Relaxed structures from a DFT study of Nb on Ti's site in BaTiO3 (P4mm)

They can include metastable forms and reference structures, such as a clean host or a free molecule. Learned potentials proposed many of the starting structures, and made any amorphous part.

A periodic cell (12 Ba, 1 Nb, 36 O and 11 Ti atoms, charge +1), relaxed in r2SCAN:
60
Lattice="-3.972 -7.944 -4.1134 3.972 -7.944 4.1134 -7.944 3.972 4.1134" pbc="T T T"
Ti -6.012 -5.963 -2.158
O -1.982 -11.912 -2.002
O -3.962 -9.928 -2.013
O -5.954 -7.941 -2.002
O -1.979 -7.942 -1.985
O -7.941 -5.961 -2.018
O -3.967 -5.958 -1.999
O -1.981 -3.97 -1.987
Ba -3.998 -7.964 0
Ba -7.935 -3.985 -0.04
Ba -3.998 -3.955 -0.007
O -1.985 -13.902 0.115
O -5.961 -9.934 0.108
O -1.985 -9.931 0.112
O -9.924 -5.952 0.116
O -5.96 -5.956 0.114
O -1.982 -5.954 0.071
O -5.963 -1.979 0.121
O -1.983 -1.982 0.114
Ti -5.97 -9.937 1.951
Ti -1.998 -9.939 1.953
Ti -9.932 -5.998 1.957
Ti -5.972 -5.961 1.957
Ti -1.994 -5.959 1.973
Nb -9.934 -1.99 2.018
Ti -5.924 -1.984 1.962
Ti -1.979 -1.982 1.955
O -5.955 -11.921 2.108
O -1.982 -11.918 2.111
O -7.944 -9.933 2.105
O -3.967 -9.932 2.101
O 0.01 -9.932 2.101
O -5.955 -7.944 2.109
O -1.98 -7.934 2.1
O 1.989 -7.945 2.109
O -7.942 -5.957 2.106
O -3.958 -5.956 2.09
O 0.002 -5.956 2.092
O -5.954 -3.967 2.112
O -1.982 -3.975 2.098
O -7.943 -1.984 2.121
O -3.968 -1.984 2.1
O -5.955 0.003 2.109
Ba -7.958 -7.933 4.074
Ba -3.964 -7.932 4.065
Ba -0.009 -7.944 4.076
Ba -7.926 -3.992 4.107
Ba -3.975 -3.972 4.081
Ba -0.01 -3.972 4.084
Ba -7.925 0.018 4.107
Ba -3.973 -0.001 4.089
O -5.956 -9.929 4.216
O -5.95 -5.963 4.23
O -1.986 -5.957 4.21
O -5.954 -1.982 4.227
Ti -2.011 -5.96 6.064
Ti -5.969 -5.927 6.068
Ti -5.96 -1.991 6.065
O -3.969 -5.961 6.215
Ba -3.985 -3.985 8.187

A periodic cell (26 Ba, 1 Nb, 78 O and 25 Ti atoms, charge +1), relaxed in r2SCAN:
130
Lattice="11.9159 3.972 0 0 11.9159 -4.1134 3.972 0 12.3402" pbc="T T T"
Ti 1.988 9.873 -2.152
Ti 5.96 9.927 -2.156
Ti 9.923 9.929 -2.165
Ti 9.937 13.898 -2.156
O 1.987 7.943 -2
O 5.958 7.947 -2.006
O 3.971 9.934 -2
O 7.946 9.934 -2.006
O 11.92 9.93 -2.008
O 1.987 11.918 -1.984
O 5.957 11.923 -2
O 9.932 11.92 -2.006
O 7.948 13.905 -2.002
O 11.923 13.905 -2.001
Ba 3.99 3.989 -0.045
Ba 7.94 3.973 -0.039
Ba 3.979 7.94 -0.028
Ba 7.938 7.946 -0.033
Ba 11.893 7.96 -0.046
Ba 3.994 11.895 0.001
Ba 7.951 11.908 -0.022
Ba 11.903 11.909 -0.027
O 1.986 1.987 0.116
O 5.956 1.986 0.125
O 1.985 5.955 0.126
O 5.957 5.958 0.121
O 9.93 5.957 0.123
O 1.985 9.927 0.118
O 5.96 9.927 0.122
O 9.929 9.924 0.118
O 9.928 13.899 0.118
Nb 1.984 1.984 2.013
Ti 6.008 1.985 1.96
Ti 1.976 6.008 1.961
Ti 5.941 5.961 1.96
Ti 9.872 5.956 1.959
Ti 1.982 9.938 1.959
Ti 5.958 9.924 1.965
Ti 9.92 9.928 1.958
Ti 9.922 13.894 1.961
O 3.972 1.987 2.126
O 1.986 3.971 2.128
O 5.955 3.971 2.114
O 9.932 3.975 2.112
O 3.967 5.955 2.114
O 7.943 5.956 2.112
O 11.919 5.958 2.126
O 1.986 7.945 2.111
O 5.956 7.941 2.113
O 9.932 7.938 2.113
O 3.972 9.929 2.108
O 7.946 9.926 2.112
O 11.921 9.925 2.113
O 5.958 11.915 2.109
O 9.932 11.912 2.111
O 11.92 13.902 2.106
Ba 3.993 3.992 4.118
Ba 7.941 3.972 4.098
Ba 11.891 3.953 4.113
Ba 7.935 7.949 4.094
Ba 3.973 7.954 4.094
Ba 11.891 7.963 4.115
Ba 3.973 11.91 4.084
Ba 7.943 11.912 4.083
Ba 11.91 11.925 4.091
O 1.987 1.986 4.199
O 5.96 1.983 4.229
O 5.958 5.962 4.234
O 9.926 5.958 4.23
O 5.957 9.931 4.23
O 9.928 9.931 4.232
O 13.901 9.932 4.227
O 9.927 13.901 4.224
O 13.9 13.906 4.224
Ti 5.96 1.983 6.071
Ti 5.955 5.963 6.076
Ti 9.919 5.956 6.073
Ti 13.899 5.961 6.095
Ti 5.951 9.927 6.069
Ti 9.924 9.932 6.073
Ti 13.896 9.937 6.068
Ti 9.926 13.901 6.062
Ti 13.893 13.903 6.063
O 3.966 1.985 6.214
O 7.945 1.984 6.222
O 5.958 3.973 6.222
O 9.932 3.972 6.221
O 13.902 3.982 6.215
O 3.973 5.96 6.221
O 7.947 5.96 6.224
O 11.928 5.958 6.214
O 5.957 7.947 6.228
O 9.932 7.945 6.222
O 13.902 7.937 6.214
O 3.971 9.932 6.223
O 7.945 9.931 6.224
O 11.918 9.93 6.22
O 5.958 11.918 6.226
O 9.93 11.918 6.223
O 13.901 11.918 6.22
O 11.916 13.903 6.222
Ba 3.971 3.975 8.193
Ba 7.946 3.971 8.193
Ba 11.909 3.969 8.2
Ba 3.965 7.937 8.194
Ba 7.948 7.94 8.195
Ba 11.91 7.948 8.199
Ba 7.96 11.897 8.184
Ba 11.921 11.912 8.195
Ba 15.87 15.872 8.181
O 5.955 1.984 8.334
O 5.959 5.957 8.341
O 9.933 5.959 8.338
O 13.902 5.958 8.323
O 9.929 9.934 8.344
O 13.901 9.928 8.337
O 13.902 13.905 8.345
O 5.957 9.931 8.354
Ti 5.955 1.979 10.166
Ti 5.956 5.94 10.176
Ti 9.93 5.961 10.176
Ti 13.896 5.958 10.171
O 3.973 1.988 10.332
O 7.943 1.987 10.335
O 5.959 3.97 10.336
O 9.93 3.975 10.333
O 13.901 3.977 10.33
O 7.946 5.96 10.333
O 11.92 5.961 10.331
O 13.902 7.945 10.329

A periodic cell (12 Ba, 1 Nb, 36 O and 11 Ti atoms, charge +1), relaxed in HSE06:
60
Lattice="-3.972 -7.944 -4.1134 3.972 -7.944 4.1134 -7.944 3.972 4.1134" pbc="T T T"
Ti -6.017 -5.966 -2.18
O -1.978 -11.908 -1.997
O -3.96 -9.926 -2.005
O -5.95 -7.942 -2.001
O -1.977 -7.933 -1.976
O -7.934 -5.959 -2.014
O -3.954 -5.959 -1.987
O -1.978 -3.976 -1.978
Ba -7.934 -3.989 -0.065
Ba -4.004 -7.967 -0.014
Ba -3.995 -3.952 -0.016
O -1.981 -13.902 0.141
O -5.961 -9.933 0.136
O -1.985 -9.931 0.139
O -9.924 -5.951 0.148
O -5.96 -5.956 0.141
O -1.983 -5.958 0.093
O -5.963 -1.981 0.15
O -1.98 -1.981 0.14
Ti -5.977 -9.939 1.93
Ti -2.002 -9.941 1.933
Ti -9.939 -6 1.94
Ti -5.976 -5.961 1.936
Ti -1.995 -5.958 1.944
Ti -5.923 -1.982 1.942
Ti -1.982 -1.985 1.934
Nb -9.936 -1.988 2.003
O -5.956 -11.921 2.11
O -1.979 -11.918 2.113
O -7.942 -9.931 2.113
O -3.964 -9.932 2.106
O 0.014 -9.932 2.11
O -5.954 -7.943 2.112
O -1.982 -7.931 2.1
O 1.992 -7.947 2.113
O -7.939 -5.955 2.113
O -3.951 -5.959 2.093
O 0.005 -5.958 2.1
O -5.956 -3.964 2.113
O -1.98 -3.976 2.099
O -7.946 -1.986 2.129
O -3.968 -1.984 2.102
O -5.958 0.005 2.112
Ba -3.96 -7.928 4.045
Ba -7.959 -7.93 4.058
Ba -0.014 -7.94 4.061
Ba -7.924 -3.99 4.101
Ba -3.971 -3.969 4.057
Ba -0.019 -3.976 4.062
Ba -7.924 0.017 4.099
Ba -3.976 -0.005 4.063
O -5.953 -9.931 4.247
O -1.99 -5.957 4.234
O -5.951 -5.961 4.26
O -5.953 -1.984 4.256
Ti -2.017 -5.962 6.039
Ti -5.967 -1.991 6.046
Ti -5.976 -5.927 6.051
O -3.964 -5.96 6.22
Ba -3.987 -3.989 8.168

A periodic cell (12 Ba, 1 Nb, 36 O and 11 Ti atoms, net moment 1 μB), relaxed in HSE06:
60
Lattice="-3.972 -7.944 -4.1134 3.972 -7.944 4.1134 -7.944 3.972 4.1134" pbc="T T T"
Ti -6.008 -5.965 -2.181
O -1.986 -11.908 -2.007
O -3.973 -9.926 -2.007
O -5.962 -7.938 -2.013
O -1.986 -7.939 -1.99
O -7.938 -5.958 -2.02
O -3.969 -5.957 -1.99
O -1.984 -3.972 -1.993
Ba -7.931 -3.991 -0.066
Ba -3.994 -7.96 -0.011
Ba -3.994 -3.955 -0.015
O -1.983 -13.901 0.125
O -5.963 -9.928 0.12
O -1.985 -9.929 0.125
O -5.962 -5.956 0.127
O -1.984 -5.953 0.075
O -9.923 -5.949 0.125
O -5.965 -1.98 0.132
O -1.98 -1.98 0.12
Ti -5.972 -9.937 1.928
Ti -1.997 -9.939 1.935
Ti -9.93 -5.994 1.937
Ti -5.97 -5.959 1.936
Ti -5.921 -1.983 1.942
Ti -1.972 -1.986 1.931
Ti -1.988 -5.96 1.958
Nb -9.934 -1.988 2.012
O -5.958 -11.917 2.097
O -1.99 -11.913 2.101
O -7.943 -9.931 2.112
O -3.97 -9.929 2.106
O 0.007 -9.931 2.109
O -5.959 -7.942 2.101
O -1.99 -7.932 2.091
O 1.986 -7.944 2.104
O -7.944 -5.955 2.11
O -3.961 -5.955 2.095
O -0.007 -5.956 2.1
O -5.96 -3.962 2.102
O -1.99 -3.973 2.088
O -7.948 -1.983 2.124
O -3.977 -1.982 2.1
O -5.96 0.009 2.096
Ba -3.958 -7.922 4.043
Ba -7.957 -7.927 4.055
Ba -0.012 -7.943 4.058
Ba -7.923 -3.986 4.102
Ba -3.975 -3.969 4.059
Ba -0.012 -3.971 4.062
Ba -7.916 0.017 4.1
Ba -3.979 -0.001 4.063
O -5.954 -9.929 4.241
O -5.954 -5.959 4.242
O -1.989 -5.952 4.208
O -5.954 -1.981 4.24
Ti -2.014 -5.961 6.039
Ti -5.973 -5.926 6.05
Ti -5.96 -1.988 6.047
O -3.963 -5.958 6.216
Ba -3.981 -3.989 8.166

A periodic cell (12 Ba, 1 Nb, 36 O and 11 Ti atoms, charge +1), relaxed in DD-RSH-CAM:
60
Lattice="-3.972 -7.944 -4.1134 3.972 -7.944 4.1134 -7.944 3.972 4.1134" pbc="T T T"
Ti -6.02 -5.966 -2.183
O -1.981 -11.907 -2.002
O -3.959 -9.93 -2.007
O -5.953 -7.941 -2.002
O -1.978 -7.929 -1.973
O -7.93 -5.959 -2.014
O -3.948 -5.958 -1.983
O -1.978 -3.98 -1.976
Ba -7.936 -3.985 -0.063
Ba -4.002 -7.965 -0.016
Ba -3.999 -3.953 -0.021
O -1.983 -13.903 0.15
O -5.962 -9.934 0.144
O -1.984 -9.935 0.147
O -5.963 -5.956 0.149
O -1.98 -5.954 0.102
O -1.979 -1.979 0.148
O -9.924 -5.953 0.161
O -5.96 -1.981 0.158
Ti -5.978 -9.939 1.925
Ti -2.005 -9.943 1.928
Ti -9.939 -6.001 1.94
Ti -5.98 -5.961 1.931
Ti -1.999 -5.96 1.933
Ti -5.925 -1.984 1.938
Ti -1.983 -1.983 1.929
Nb -9.936 -1.989 1.999
O -5.955 -11.92 2.108
O -1.982 -11.917 2.113
O -7.939 -9.932 2.11
O -3.962 -9.93 2.104
O 0.017 -9.93 2.106
O -5.953 -7.943 2.109
O -1.98 -7.931 2.098
O 1.991 -7.948 2.109
O -7.937 -5.958 2.114
O -3.948 -5.957 2.093
O 0.007 -5.957 2.095
O -5.952 -3.965 2.112
O -1.979 -3.975 2.096
O -7.947 -1.983 2.134
O -3.97 -1.985 2.101
O -5.953 0.005 2.11
Ba -3.96 -7.929 4.041
Ba -7.961 -7.935 4.055
Ba -0.014 -7.94 4.057
Ba -7.928 -3.992 4.092
Ba -3.972 -3.975 4.055
Ba -0.017 -3.976 4.063
Ba -7.925 0.02 4.091
Ba -3.975 -0.001 4.064
O -1.989 -5.958 4.244
O -5.952 -9.93 4.257
O -5.953 -5.962 4.27
O -5.951 -1.984 4.265
Ti -2.02 -5.962 6.035
Ti -5.977 -5.926 6.049
Ti -5.967 -1.992 6.043
O -3.961 -5.958 6.22
Ba -3.986 -3.984 8.167

A periodic cell (12 Ba, 1 Nb, 36 O and 11 Ti atoms, net moment 1 μB), relaxed in DD-RSH-CAM:
60
Lattice="-3.972 -7.944 -4.1134 3.972 -7.944 4.1134 -7.944 3.972 4.1134" pbc="T T T"
Ti -6.027 -6.004 -2.183
O -5.973 -7.904 -2.004
O -1.98 -7.859 -1.983
O -7.898 -5.935 -2.011
O -3.953 -5.923 -2.003
O -1.975 -3.957 -1.976
Ba -7.935 -3.987 -0.066
Ba -4.013 -7.958 -0.029
Ba -3.994 -3.953 -0.027
O -1.98 -13.913 0.135
O -5.981 -9.931 0.135
O -1.988 -9.936 0.095
O -9.916 -5.945 0.073
O -5.941 -5.948 0.121
O -1.984 -5.945 0.101
O -5.964 -1.972 0.139
O -2.004 -1.978 0.133
Ti -5.991 -9.956 1.924
Ti -2.027 -9.976 1.908
Ti -5.99 -5.984 1.924
Ti -2.01 -5.992 1.934
Ti -5.898 -2.015 1.938
Ti -1.949 -2.02 1.929
Ti -9.928 -5.963 1.961
Nb -9.928 -1.972 1.99
O -5.939 -11.88 2.111
O -1.977 -11.871 2.091
O -7.924 -9.949 2.107
O -3.94 -9.924 2.081
O 0.016 -9.925 2.078
O 1.991 -7.992 2.118
O -5.93 -7.945 2.097
O -1.985 -7.919 2.08
O -7.832 -5.959 2.105
O -3.93 -5.958 2.099
O -0.012 -5.978 2.093
O 1.986 -4.08 2.11
O -2.01 -3.96 2.096
O -5.941 -3.939 2.097
O -7.944 -1.955 2.126
O -4.018 -1.966 2.112
O -0.109 -1.984 2.103
O -5.951 0.034 2.11
Ba -7.959 -7.939 4.046
Ba -3.951 -7.925 4.046
Ba -0.025 -7.944 4.062
Ba -7.923 -3.979 4.08
Ba -3.973 -3.988 4.063
Ba -0.038 -4.007 4.063
Ba -7.921 0.024 4.091
Ba -3.989 0.002 4.062
O -5.946 -9.905 4.235
O -5.939 -5.964 4.258
O -1.984 -5.954 4.263
O -5.958 -2.003 4.256
Ti -2.052 -5.991 6.092
Ti -6.009 -5.902 6.051
Ti -5.975 -1.946 6.052
O -3.944 -5.95 6.223
Ba -3.988 -3.991 8.169

A periodic cell (12 Ba, 36 O and 12 Ti atoms), relaxed in DD-RSH-CAM:
60
Lattice="-3.972 -7.944 -4.1134 3.972 -7.944 4.1134 -7.944 3.972 4.1134" pbc="T T T"
Ti -5.994 -6.015 -2.18
O -1.983 -11.949 -1.996
O -3.985 -9.94 -2.007
O -1.986 -7.99 -2.003
O -5.954 -7.921 -2.002
O -3.944 -5.965 -2.001
O -7.898 -5.949 -2.004
O -1.974 -3.993 -2.005
Ba -3.988 -7.954 -0.051
Ba -3.979 -3.991 -0.053
Ba -7.953 -3.973 -0.046
O -1.981 -13.91 0.14
O -5.961 -9.926 0.143
O -1.988 -9.936 0.14
O -5.955 -1.985 0.142
O -1.985 -1.995 0.148
O -9.929 -5.962 0.155
O -5.958 -5.957 0.154
O -1.987 -5.963 0.156
Ti -6.01 -9.971 1.934
Ti -2.041 -9.983 1.932
Ti -5.99 -6.001 1.94
Ti -2.029 -6.014 1.945
Ti -9.942 -5.915 1.939
Ti -5.95 -2.033 1.93
Ti -1.976 -2.043 1.935
Ti -9.942 -1.935 1.934
O -5.942 -11.884 2.113
O -1.971 -11.878 2.109
O -7.916 -9.931 2.108
O -3.939 -9.918 2.104
O 0.037 -9.929 2.104
O 2 -7.976 2.114
O -5.951 -7.916 2.115
O -1.974 -7.915 2.114
O -7.937 -5.968 2.108
O -3.951 -5.951 2.11
O 0.025 -5.961 2.112
O -5.958 -3.955 2.111
O -1.985 -3.941 2.116
O -7.947 -1.993 2.11
O -3.995 -1.982 2.106
O -5.949 0.031 2.109
Ba -7.961 -7.953 4.074
Ba -3.986 -7.955 4.07
Ba -0.011 -7.958 4.07
Ba -7.961 -3.964 4.061
Ba -3.991 -3.975 4.068
Ba -0.018 -3.991 4.074
Ba -7.952 -0.011 4.056
Ba -3.987 -0.01 4.062
O -5.954 -9.93 4.253
O -5.958 -5.956 4.254
O -1.982 -5.955 4.256
O -5.961 -1.986 4.263
Ti -2.039 -6.002 6.046
Ti -6.017 -5.914 6.044
Ti -6.007 -1.944 6.053
O -3.927 -5.956 6.219
Ba -3.981 -3.969 8.183
